Relaxed structures: SiO2

One point defect at a time was put into SiO2: O vacancy (site 2 of 3); O vacancy (site 3 of 3); H interstitial. The perfect cell has 36 atoms. Its lattice was held, and the atoms relaxed.

A neutral O vacancy (site 2 of 3) in SiO2 (C2221), 36-atom cell, relaxed in PBE:
{"group": "C2", "cell": {"a": 15.127, "b": 8.898, "c": 8.397, "beta": 90.0}, "sites": [["O", "2a", 0, 0.291, 0], ["O", "4c", 0.0244, 0.1678, 0.7139], ["O", "4c", 0.0689, 0.4531, 0.7611], ["O", "4c", 0.0693, 0.8773, 0.7116], ["O", "4c", 0.0989, 0.3764, 0.2459], ["O", "4c", 0.099, 0.9543, 0.2906], ["O", "4c", 0.1405, 0.8506, 0.0008], ["O", "4c", 0.141, 0.6666, 0.2498], ["O", "4c", 0.1706, 0.4976, 0.5054], ["O", "4c", 0.19, 0.6681, 0.7638], ["O", "4c", 0.2347, 0.958, 0.7589], ["O", "4c", 0.2367, 0.3804, 0.7726], ["Si", "4c", 0.001, 0.0016, 0.3573], ["Si", "4c", 0.0011, 0.3218, 0.1912], ["Si", "4c", 0.159, 0.8379, 0.8102], ["Si", "4c", 0.1607, 0.8374, 0.1909], ["Si", "4c", 0.1667, 0.5004, 0.6987], ["Si", "4c", 0.1687, 0.5002, 0.312]]}

A neutral O vacancy (site 3 of 3) in SiO2 (C2221), 36-atom cell, relaxed in PBE:
35
Lattice="0 0 8.3971 7.5636 4.4488 0 -7.5636 4.4488 0" pbc="T T T"
O -4.189 4.449 0
O 0.795 4.449 0
O 5.823 4.449 0
O 1.525 6.995 0.126
O -1.016 2.547 0.286
O 4.05 2.526 0.398
Si -2.219 1.477 0.489
Si 0.348 5.937 0.488
Si -4.684 5.864 0.627
O 5.016 5.883 2.07
O 0.095 5.976 2.086
O -4.951 5.638 2.211
Si 4.669 5.97 3.647
Si -0.248 5.987 3.669
Si -5.344 5.598 3.795
O 3.296 6.834 3.773
O -1.747 6.58 3.909
O 0.767 1.897 3.951
O -0.139 4.449 4.199
O 4.472 4.449 4.199
O 0.767 7.001 4.446
O -1.747 2.318 4.488
O 3.296 2.064 4.624
Si -5.344 3.299 4.602
Si -0.248 2.91 4.728
Si 4.669 2.927 4.75
O -4.951 3.26 6.186
O 0.095 2.921 6.311
O 5.016 3.014 6.327
Si -4.684 3.033 7.77
Si 0.348 2.961 7.909
Si -2.219 7.421 7.908
O 4.05 6.372 7.999
O -1.016 6.35 8.111
O 1.525 1.902 8.272
